Relaxed structures: ZrO2

Biaxial strain was applied to ZrO2 in the (110) plane. Positive strain is tensile. The atoms and the rest of the lattice relaxed, so that the only stress is the imposed one.

ZrO2 (P42/nmc), -0.75% biaxial strain in the (110) plane, relaxed in PBE (VASP):
{"group": "Ccce", "origin": 2, "cell": {"a": 5.085, "b": 5.139, "c": 5.241}, "sites": [["O", "8h", 0.25, 0, 0.0535], ["Zr", "4b", 0, 0.25, 0.75]]}

ZrO2 (P42/nmc), +0.75% biaxial strain in the (110) plane, relaxed in PBE (VASP):
{"group": "Ccce", "origin": 2, "cell": {"a": 5.108, "b": 5.162, "c": 5.32}, "sites": [["O", "8h", 0.25, 0, 0.4405], ["Zr", "4b", 0, 0.25, 0.75]]}

ZrO2 (P42/nmc), +1.5% biaxial strain in the (110) plane, relaxed in PBE (VASP):
{"group": "Ccce", "origin": 2, "cell": {"a": 5.092, "b": 5.2, "c": 5.36}, "sites": [["O", "8h", 0.25, 0, 0.4375], ["Zr", "4b", 0, 0.25, 0.75]]}

ZrO2 (P42/nmc), +1.5% biaxial strain in the (110) plane, other dimensions held, relaxed in PBE (VASP):
{"group": "Ccce", "origin": 2, "cell": {"a": 5.123, "b": 5.2, "c": 5.36}, "sites": [["O", "8h", 0.25, 0, 0.4367], ["Zr", "4b", 0, 0.25, 0.75]]}
